Crystal record: Lu2In2GaN5 (R-3m)

Lu2In2GaN5 was modelled from Sc2In2GaN5 (R-3m; itself made from ScN by substitution) by replacing Sc by Lu.

Method
Our DFT code relaxed the cell in r2SCAN, with our DFT code's soft PAW datasets, plane waves to 500 eV, Gaussian smearing of 0.02 eV. That geometry also served for the hybrid HSE06 (VASP) and the hybrid DD-PBE0+SOC (our DFT code). A copy was also relaxed with PBEsol (our DFT code).

Computing times, on virtual CPUs of a shared AMD EPYC server
Method | k-points | One run
r2SCAN (our DFT code) | 9×9×9 | 76 s on 1 CPU
PBEsol (our DFT code) | 9×9×9 | 49 s on 1 CPU
TPSS (VASP) | 9×9×9 | not given
TASK (VASP) | 9×9×9 | not given
DD-PBE0+SOC (our DFT code) | 5×5×5 | 74 s on 8 CPUs
HSE06 (VASP) | 5×5×5 | not given
One run is the wall time to compute the 10-atom cell from scratch, at fixed geometry with those k-points, plus any analysis of its bands, orbitals and charges, which differs between methods. One run of DD-PBE0+SOC (our DFT code) leaves out the run for its permittivity.

DD-PBE0 is a dielectric-dependent global hybrid on PBE, whose share of exact exchange is 1/ε∞. By the cell's electronic permittivity in r2SCAN, 1/ε∞ is 12.1%.

Structure
data_Lu2In2GaN5
_symmetry_space_group_name_H-M 'R-3m'
_symmetry_Int_Tables_number 166
_cell_length_a 3.29
_cell_length_b 3.29
_cell_length_c 39.251
_cell_angle_alpha 90
_cell_angle_beta 90
_cell_angle_gamma 120
loop_
_atom_site_label
_atom_site_fract_x
_atom_site_fract_y
_atom_site_fract_z
N1 0 0 0.5
N2 0 0 0.0979
N3 0 0 0.3037
Lu1 0 0 0.3971
Ga1 0 0 0
In1 0 0 0.201

Lu has 6 N at 2.32 Å; In has 6 N at 2.33 Å; Ga has 6 N at 2.23 Å.

Stability
At 0 K, r2SCAN finds no imaginary vibration at the zone centre.

Properties
Band gap (eV): r2SCAN gives 1.59, HSE06 gives 2.29, PBEsol gives 1.14, DD-PBE0+SOC gives 1.96
Formation energy (eV/atom): r2SCAN gives −0.789, PBEsol gives −0.691
Volume per atom (Å³): r2SCAN gives 12.27, PBEsol gives 12.15
Mean static permittivity: r2SCAN gives 44.2
Bulk modulus (GPa): PBEsol gives 187
Harmonic-mean electron mass (m_e): r2SCAN gives 0.158, PBEsol gives 0.138
Harmonic-mean hole mass (m_e): r2SCAN gives 0.68, PBEsol gives 0.65

In r2SCAN the gap is indirect; the valence edge is mainly N p; the conduction edge is mainly N s and In s.